Crystal record: Eu3Pt7B2 (R-3m)

The starting structure is Materials Project mp-1102298.

VASP relaxed the atoms and the lattice in PBE+U, with PBE PAW potentials (B, Eu, Pt), a 520 eV cutoff, Gaussian smearing of 0.1 eV, U = 6 eV on Eu f and 6×6×6 k-points along the computed cell's own vectors. The spins are collinear and spin–orbit coupling is left out, so no moment has an orbital part. An atom's moment is the part within a sphere round it, so the atoms' moments needn't add up to the cell's. In a test, a search of spin orders like the one below ended with antiparallel spins for three in four known antiferromagnets, and with parallel ones for seven in eight ferromagnets.

Computing times, on virtual CPUs of a shared server
Method | k-points | Work | Runs | Total CPU time
PBE+U (VASP) | 6×6×6 | 1 cell of 12 atoms, relaxed | 6 | 46 h
A total includes any relaxation, mostly from another method's geometry, and further runs for band edges, spin states, other properties or references, whose cells and meshes can differ.

The PBE+U formation energy is against the pure elements, each relaxed by the same method, and has no fitted corrections. In a test on known compounds, such values lay typically 0.05 eV per atom from measured enthalpies, and over 0.18 in one case of ten. It doesn't show whether the crystal is stable against other compounds.

Net spin moment of the 12-atom cell: PBE+U gives 21.10 μB
Formation energy: PBE+U gives −0.800 eV/atom
Volume: PBE+U gives 17.56 Å³ per atom

In PBE+U the state given has parallel spins, and no gap or one of under 0.1 eV. Its spins started with sizes of 7 μB on Eu. The crystal was first relaxed from a start with parallel spins, and two other patterns of signs were then tried at that geometry. The first state is the one given. The nearest other had antiparallel spins that cancel, and lay 6 meV per atom of Eu above it. So small a difference leaves the true order open. The relaxation kept the symmetry of the atoms and their starting spins. Any distortions of under 0.02 Å were then averaged out.

The crystal is trigonal (R-3m). Its 12-atom cell in extended XYZ format, in Å:
12
Lattice="5.6108 0 0 -2.8054 -4.8591 0 0 3.2394 -7.7287" pbc="T T T"
B 2.805 -1.62 -0.056
B 0 0 -7.673
Eu 2.805 -1.62 -4.388
Eu 0 0 -3.341
Eu 0 0 0
Pt 4.195 0.818 -6.228
Pt 1.416 0.818 -6.228
Pt 0 -1.635 -6.228
Pt -1.389 -2.437 -1.501
Pt 1.389 -2.437 -1.501
Pt 2.805 0.016 -1.501
Pt 2.805 1.62 -3.864

Spin moments in μB, in the same order of atoms:
PBE+U: 0.00 0.00 6.74 6.74 6.72 −0.03 −0.03 −0.03 −0.03 −0.03 −0.03 −0.05

The measured lattice constant a is 5.5477 Å at 293 K (Salamakha et al., 2013), while PBE+U gives 5.611 Å. The measured lattice constant c is 22.8963 Å at 293 K (Salamakha et al., 2013), while PBE+U gives 23.186 Å.